Crystal record: SiGe3Te4I4 (P1)

This crystal was modelled from SiTeI (C2/m) by replacing 75% of the Si by Ge in an ordered pattern.

Structure relaxed by r2SCAN+D3(BJ) in our DFT code. Also run on that structure: G0W0@r2SCAN (VASP). Relaxed separately: rVV10 (our DFT code).

Computing times, on virtual CPUs of a shared AMD EPYC server
Method | k-points | One run
r2SCAN+D3(BJ) (our DFT code) | 4×4×4 | 2.6 min on 2 CPUs
rVV10 (our DFT code) | 4×4×4 | 1.9 min on 2 CPUs
HSE06+D3(BJ) (VASP) | 2×2×2 | not given
HSE12s (VASP) | 2×2×2 | not given
G0W0@r2SCAN (VASP) | 2×2×2 | not given
evGW0@r2SCAN (VASP) | 2×2×2 | not given
One run is the wall time to compute the 12-atom cell from scratch, at fixed geometry with those k-points, plus any analysis of its bands, orbitals and charges, which differs between methods.

The G0W0@r2SCAN gap is rough, as its basis and k-mesh aren't fully converged. Spin-orbit coupling is left out of the properties listed below, though the crystal holds I and Te. The formation energy's elemental references include the I2 molecule.

Triclinic, P1 (No. 1), with a = 7.800 Å, b = 7.978 Å, c = 8.099 Å, α = 90.0°, β = 64.9°, γ = 75.2°
Ge (0.950, 0.013, 0.156), (0.942, 0.515, 0.170), (0.051, 0.487, 0.837)
Si (0.058, 0.986, 0.830)
Te (0.287, 0.174, 0.691), (0.287, 0.683, 0.690), (0.709, 0.320, 0.313), (0.708, 0.825, 0.313)
I (0.759, 0.060, 0.785), (0.747, 0.563, 0.780), (0.251, 0.437, 0.218), (0.251, 0.937, 0.217)

Property | r2SCAN+D3(BJ) | G0W0@r2SCAN | rVV10
Band gap (eV) | 0.50 | 1.19 | 0.00
Formation energy (eV/atom) | −0.282 | n/a | −0.277
Volume per atom (Å³) | 36.49 | n/a | 36.73
Bulk modulus (GPa) | n/a | n/a | 21

In r2SCAN+D3(BJ) the gap is direct in this ordered cell; the valence edge is mainly Te p; the conduction edge is mainly Te p and Ge s. The self-consistent evGW0@r2SCAN in the program VASP gives a band gap of 1.30 eV. BEEF-vdW in the program VASP disagrees on the volume per atom, giving 41.56 Å³.

At 0 K, r2SCAN+D3(BJ) finds no imaginary vibration at the zone centre.